Triclinic Hg2MnZnS2Se2 from first principles

This crystal was modelled from HgZnSSe (Cm; itself made from ZnSe by substitution) by replacing 50% of the Zn by Mn in an ordered pattern.

We optimised the atoms and lattice with plane-wave r2SCAN in our DFT code. We then ran G0W0@r2SCAN (VASP) on the result.

Computing times, on virtual CPUs of a shared AMD EPYC server
Method | k-points | One run
r2SCAN (our DFT code) | 4×4×3 | 5 min on 4 CPUs
OFR2 (VASP) | 4×4×3 | not given
r2SCAN+rVV10 (our DFT code) | 4×4×3 | 2 min on 4 CPUs
M06-SX (VASP) | 2×2×2 | not given
HSE06 (VASP) | 2×2×2 | not given
G0W0@r2SCAN (VASP) | 2×2×1 | not given
PBEsol+DMFT (w2dynamics) | 8×6×6 | not given
One run is the wall time to compute the 16-atom cell from scratch, at fixed geometry with those k-points, plus any analysis of its bands, orbitals and charges, which differs between methods. DMFT's k-points and times are for primitive cells, which can have fewer atoms, and one run covers its bands and all the iterations of its loop.

To within 0.02 Å, the relaxed crystal has the higher symmetry Cm. In a test of crystals so near a higher symmetry, about one in twenty had stopped over 1 meV per atom short of its minimum. The G0W0@r2SCAN gap is rough, as its basis and k-mesh aren't fully converged. Spin-orbit coupling is left out of the properties listed below, though the crystal holds Hg. The formation energy's elemental references include antiferromagnetic fcc Mn and the S8 molecule. Bulk Hg2MnZnS2Se2 was computed with one antiparallel order, which can lower its symmetry. At its relaxed geometry under PBEsol, the parallel order ends about 115 meV per magnetic atom higher, and no other order was tried.

The crystal is triclinic (P1). Its 16-atom cell in fractional coordinates:
a, b, c = 7.139, 7.86, 8.217 Å; α, β, γ = 105.16°, 90.01°, 63.82°
S 0.4339 0.8496 0.4623
S 0.4875 0.3654 0.0915
S 0.4339 0.8496 0.9623
S 0.4875 0.3654 0.5915
Mn 0.5718 0.4882 0.3722
Mn 0.5718 0.4882 0.8722
Zn 0.6492 0.0121 0.0031
Zn 0.6492 0.0121 0.5031
Se 0.9644 0.3734 0.3433
Se 0.8654 0.9057 0.2265
Se 0.9644 0.3734 0.8433
Se 0.8654 0.9057 0.7265
Hg 0.1963 0.9877 0.2466
Hg 0.0815 0.5178 0.1294
Hg 0.1963 0.9877 0.7466
Hg 0.0815 0.5178 0.6294

Property | Method and value
Band gap (eV) | r2SCAN gives 0.83, G0W0@r2SCAN gives 1.15
Formation energy (eV/atom) | r2SCAN gives −0.595
Volume per atom (Å³) | r2SCAN gives 24.74

In r2SCAN the gap is direct. Local-orbital LDA in the program CP2K disagrees on the band gap, giving 0.28 eV. PBEsol in our DFT code disagrees on the formation energy, giving −0.369 eV/atom. Dynamical mean-field theory (PBEsol+DMFT in w2dynamics; U = 6 eV and J = 0.76 eV on Mn d; a static U of 3 eV on S p and 3 eV on Se p) describes the paramagnet at 600 K. Such results depend on U and J, and a gap is typically 0.6 eV off. The paramagnet is an insulator, whose gap is set by a wide band with few states. It has a gap of about 0.9 eV and unscreened d moments of up to 4.8 μB.

At 0 K, r2SCAN finds no imaginary vibration at the zone centre.